Orthorhombic HfRh6Al5 from first principles

The starting structure is a calculated one from the Alexandria database (agm006114737).

How was it computed?
Structure relaxed by r2SCAN in our DFT code. Also run on that structure: the hybrid HSE06 (our DFT code). Relaxed separately: PBEsol (our DFT code) and the machine-learned potential SevenNet-0.

Computing times, on virtual CPUs of a shared AMD EPYC server
Method | k-points | One run
r2SCAN (our DFT code) | 8×8×5 | 83 s on 1 CPU
r2SCAN (VASP) | 8×8×5 | not given
PBEsol (our DFT code) | 8×8×5 | 58 s on 1 CPU
r2SCAN+SOC (our DFT code) | 8×8×5 | 1.8 min on 2 CPUs
HSE06 (our DFT code) | 8×8×5 | 77 s on 8 CPUs
SevenNet-0 | n/a | under 1 s on 1 CPU
One run is the wall time to compute the 12-atom cell from scratch, at fixed geometry with those k-points, plus any analysis of its bands, orbitals and charges, which differs between methods.

HSE06 tends to make a metal's bands too wide and its moments too large, so a GGA is often nearer to measurement. The density of states is a broadened average over interpolated bands, and can be 20% or more from the value at the Fermi level itself.

Where are the atoms?
The crystal is orthorhombic, Cmmm (No. 65), with a = 4.246 Å, b = 12.735 Å, c = 6.190 Å. Its sites are Al 2d (0, 0, 1/2), 4i (0, 0.3299, 0), 4j (0, 0.3345, 1/2); Rh 4l (0, 1/2, 0.261), 8n (0, 0.1693, 0.256); Hf 2a (0, 0, 0).

What is known of its stability?
At 0 K, PBEsol finds no imaginary vibration at the zone centre.

What does the calculation predict?
Property | Method and value
Formation energy (eV/atom) | r2SCAN gives −1.120, PBEsol gives −1.047, SevenNet-0 gives −1.065
Volume per atom (Å³) | r2SCAN gives 13.95, PBEsol gives 13.83, SevenNet-0 gives 14.22
Bulk modulus (GPa) | PBEsol gives 208, SevenNet-0 gives 195
Density of states within 0.4 eV of E_F (states/eV per atom) | r2SCAN gives 0.39, HSE06 gives 0.30, PBEsol gives 0.38
Highest phonon at Γ (cm⁻¹) | PBEsol gives 370, SevenNet-0 gives 341

It has no band gap in r2SCAN, and the states at the Fermi level are mainly Rh d. It has none in HSE06 either.